Crystal record: La2Ag2ZnHgGa4 (C222)

La2Ag2ZnHgGa4 was modelled from LaCuZnGa2 (I-4m2) by replacing Cu by Ag, then replacing 50% of the Zn by Hg in an ordered pattern.

Our DFT code relaxed the cell in r2SCAN, with our DFT code's soft PAW datasets, plane waves to 500 eV, Gaussian smearing of 0.1 eV. A copy was also relaxed with the hybrid HSE06 (our DFT code), PBEsol (our DFT code) and the machine-learned potential MACE-MPA-0.

Computing times, on virtual CPUs of a shared AMD EPYC server
Method | k-points | One run
r2SCAN (our DFT code) | 8×8×7 | 3.5 min on 1 CPU
PBEsol (our DFT code) | 8×8×7 | 2 min on 1 CPU
r2SCAN+SOC (our DFT code) | 8×8×7 | 1.9 min on 6 CPUs
HSE06 (our DFT code) | 8×8×7 | 74 s on 16 CPUs
MACE-MPA-0 | n/a | under 1 s on 1 CPU
One run is the wall time to compute the 10-atom cell from scratch, at fixed geometry with those k-points, plus any analysis of its bands, orbitals and charges, which differs between methods.

HSE06 tends to make a metal's bands too wide and its moments too large, so a GGA is often nearer to measurement. The density of states is a broadened average over interpolated bands, and can be 20% or more from the value at the Fermi level itself.

{"space_group": "C222 (No. 21)", "abc_angstrom": [6.266, 10.733, 6.242], "angles": [90, 90, 90], "sites": [["Ag", "2c", 0, 0.5, 0.5], ["Ag", "2a", 0, 0, 0], ["Hg", "2d", 0, 0, 0.5], ["Zn", "2b", 0, 0.5, 0], ["Ga", "8l", 0.2608, 0.1352, 0.2396], ["La", "4k", 0.25, 0.25, 0.7477]]}

Formation energy (eV/atom): r2SCAN gives −0.514, HSE06 gives −0.528, PBEsol gives −0.497, MACE-MPA-0 gives −0.467
Volume per atom (Å³): r2SCAN gives 20.99, HSE06 gives 21.23, PBEsol gives 20.35, MACE-MPA-0 gives 21.59
Bulk modulus (GPa): MACE-MPA-0 gives 71
Density of states within 0.4 eV of E_F (states/eV per atom): r2SCAN gives 0.38, HSE06 gives 0.33, PBEsol gives 0.41

It has no band gap in r2SCAN. It has none in HSE06 either. GAM in the program VASP disagrees on the formation energy, giving −0.238 eV/atom.

At 0 K, r2SCAN finds no imaginary vibration at the zone centre.